Relaxed structures: TiSi

In TiSi, every Ti atom was replaced by Zr, Hf or Ta. Each began in the structure of TiSi, and the atoms and the lattice relaxed within its symmetry.

TiSi (Cmmm), relaxed in LDA (VASP):
{"group": "Cmmm", "cell": {"a": 3.592, "b": 4.072, "c": 3.771}, "sites": [["Si", "2d", 0, 0, 0.5], ["Ti", "2b", 0, 0.5, 0]]}

ZrSi (Cmmm), unstable to distortion according to a learned potential, relaxed in LDA (VASP):
{"group": "Cmmm", "cell": {"a": 3.865, "b": 4.644, "c": 3.836}, "sites": [["Si", "2d", 0, 0, 0.5], ["Zr", "2b", 0, 0.5, 0]]}

HfSi (Cmmm), unstable to distortion according to a learned potential, relaxed in LDA (VASP):
{"group": "Cmmm", "cell": {"a": 3.828, "b": 4.54, "c": 3.818}, "sites": [["Hf", "2b", 0, 0.5, 0], ["Si", "2d", 0, 0, 0.5]]}

TaSi (Cmmm), unstable to distortion according to a learned potential, relaxed in LDA (VASP):
{"group": "Cmmm", "cell": {"a": 3.514, "b": 4.624, "c": 3.74}, "sites": [["Si", "2d", 0, 0, 0.5], ["Ta", "2b", 0, 0.5, 0]]}

ZrSi (Cmmm), held on the lattice of TiSi, relaxed in LDA (VASP):
{"group": "Cmmm", "cell": {"a": 3.592, "b": 4.073, "c": 3.771}, "sites": [["Si", "2d", 0, 0, 0.5], ["Zr", "2b", 0, 0.5, 0]]}
